Crystal record: YZrCu4 (P4/mmm)

YZrCu4 was built from ScZrCu4 (P4/mmm) by replacing Sc by Y.

Structure relaxed by PBEsol in a DFT program. Relaxed separately: the machine-learned potential PET-OMat-S.

Computing times, on virtual CPUs of a shared AMD EPYC server
Method | k-points | One run
PBEsol | 12×12×5 | 34 s on 1 CPU
HSE06 | 10×10×4 | 46 s on 6 CPUs
PET-OMat-S | n/a | under 1 s on 1 CPU
One run is the wall time to compute the 6-atom cell from scratch, at fixed geometry with those k-points, plus any analysis of its bands, orbitals and charges, which differs between methods.

The plasma energy is the unscreened one, from the bands' slopes on the Fermi surface, which was sampled on a fine grid of its own, and not on the k-mesh. It is not the plasmon's energy, which is shifted by transitions between bands. Among metals that have been measured, Drude fits to optical data mostly come within 10% of such values for simple and noble metals. They are up to about 40% lower for transition metals and their compounds, and lower still for strongly correlated ones. The mean over directions is a root mean square, and can be far from the value in any one direction: here the values in the basal plane and along c differ by a factor of up to 2.1. The product ρλ of resistivity and mean free path follows from the Fermi surface alone, which was sampled on a fine grid of its own, and not on the k-mesh. It assumes one mean free path λ for all electrons, and gives neither ρ nor λ by itself. The smaller it is, the less resistivity a thin film's or wire's surfaces add. As a guide to real films it is rough: among metals that have been measured, fits to resistivity against thickness match it for some, and are larger for most, at times tenfold. The mean over directions is a harmonic one, and can be far from the value in any one direction: here the values in the basal plane and along c differ by a factor of up to 5.0.

Formation energy (eV/atom): PBEsol gives −0.136, PET-OMat-S gives −0.155
Volume per atom (Å³): PBEsol gives 15.88, PET-OMat-S gives 16.55
Drude plasma energy (mean over directions), in eV: PBEsol gives 3.88
Resistivity times mean free path, ρλ (mean over directions), in 10⁻¹⁶ Ω m²: PBEsol gives 14.3

It has no band gap in PBEsol. It has none in HSE06 either.

At 0 K, PBEsol finds an imaginary vibration in a supercell of 192 atoms, which may only come from too few k-points.

The crystal is tetragonal (P4/mmm). Its primitive cell in POSCAR format:
YZrCu4
1.0
3.3228 0 0
0 3.3228 0
0 0 8.627
Y Cu Zr
1 4 1
Direct
0 0 0
0 0 0.3291
0 0 0.6709
0.5 0.5 0.1933
0.5 0.5 0.8067
0.5 0.5 0.5